Relaxed structures: HfTiSnS6

In HfTiSnS6, a fraction x of the Hf atoms was replaced by Zr. Every composition used one cell of 18 atoms with 2 of these sites, and the atoms and the lattice relaxed.

HfTiSnS6 (P1), relaxed in rev-vdW-DF2 (Quantum ESPRESSO):
18
Lattice="-6.5824 1.7879 -0.0856 -0.0002 7.1508 0.0001 2.3948 -3.5756 -8.3039" pbc="T T T"
Sn -4.19 1.788 -8.357
Sn -4.19 5.363 -8.357
S -2.424 0 -7.969
S -2.425 3.576 -7.969
S -4.528 1.788 -5.752
S -4.528 5.363 -5.752
Ti -2.896 -0.002 -5.458
Ti -2.896 3.574 -5.458
S -1.173 1.788 -5.424
S -1.173 5.364 -5.424
S -3.108 0 -3.096
S -3.108 3.575 -3.096
Hf -1.283 1.788 -2.94
Hf -1.283 5.363 -2.939
S 0.454 0 -2.602
S 0.454 3.575 -2.602
S -1.792 1.788 -0.35
S -1.792 5.363 -0.35

HfTiSnS6 (started in P1), relaxed in r2SCAN+D3(BJ) (VASP):
{"group": "Cm", "cell": {"a": 13.178, "b": 3.564, "c": 8.614, "beta": 105.58}, "sites": [["Hf", "2a", 0.3378, 0, 0.6519], ["S", "2a", 0.0325, 0, 0.3141], ["S", "2a", 0.1405, 0.5, 0.0452], ["S", "2a", 0.1976, 0.5, 0.6319], ["S", "2a", 0.2935, 0, 0.3535], ["S", "2a", 0.3591, 0, 0.9628], ["S", "2a", 0.4759, 0.5, 0.6902], ["Sn", "2a", 0.0004, 0, 0.0039], ["Ti", "2a", 0.1627, 0.5, 0.3465]]}

HfZrTi2Sn2S12 (P1), relaxed in r2SCAN+D3(BJ) (VASP):
18
Lattice="-6.5866 1.7867 -0.082 -0.0004 7.1454 0.0003 2.4009 -3.5731 -8.2869" pbc="T T T"
Sn 2.387 0 -8.249
Sn 2.387 3.572 -8.239
S -2.454 0.002 -7.965
S -2.452 3.57 -7.968
S -4.516 1.786 -5.758
S -4.515 5.359 -5.752
Ti -2.881 0.006 -5.471
Ti -2.878 3.567 -5.473
S -1.168 1.786 -5.392
S -1.179 5.36 -5.424
S -3.101 0.011 -3.109
S -3.099 3.562 -3.11
Hf -1.3 1.786 -2.915
Zr -1.27 5.36 -2.931
S 0.445 0.023 -2.555
S 0.446 3.549 -2.559
S -1.772 1.786 -0.336
S -1.769 5.36 -0.317

ZrTiSnS6 (P1), relaxed in rev-vdW-DF2 (Quantum ESPRESSO):
18
Lattice="-6.5703 1.7938 -0.0915 -0.0015 7.1697 0.001 2.384 -3.5865 -8.3287" pbc="T T T"
Sn 2.356 -0.004 -8.275
Sn 2.356 3.581 -8.275
S -2.445 -0.003 -7.988
S -2.445 3.582 -7.988
S -4.535 1.79 -5.76
S -4.535 5.375 -5.76
Ti -2.904 0.011 -5.478
S -1.182 1.789 -5.469
Ti -2.905 3.596 -5.477
S -1.183 5.374 -5.469
S -3.096 0 -3.123
S -3.096 3.585 -3.122
Zr -1.246 1.793 -2.977
Zr -1.247 5.378 -2.976
S 0.487 0 -2.584
S 0.487 3.585 -2.584
S -1.802 1.79 -0.353
S -1.802 5.375 -0.352

ZrTiSnS6 (P1), relaxed in r2SCAN+D3(BJ) (VASP):
18
Lattice="-6.5848 1.7907 -0.0879 -0.0005 7.161 0.0003 2.3933 -3.5809 -8.3047" pbc="T T T"
Sn 2.369 -0.001 -8.251
Sn 2.369 3.58 -8.251
S -2.468 0 -7.983
S -2.469 3.58 -7.983
S -4.523 1.79 -5.768
S -4.523 5.371 -5.768
Ti -2.888 0 -5.49
Ti -2.888 3.581 -5.49
S -1.183 1.79 -5.438
S -1.183 5.371 -5.438
S -3.101 0 -3.129
S -3.101 3.58 -3.129
Zr -1.27 1.79 -2.943
Zr -1.27 5.371 -2.943
S 0.464 0 -2.548
S 0.463 3.581 -2.547
S -1.774 1.79 -0.324
S -1.774 5.37 -0.324
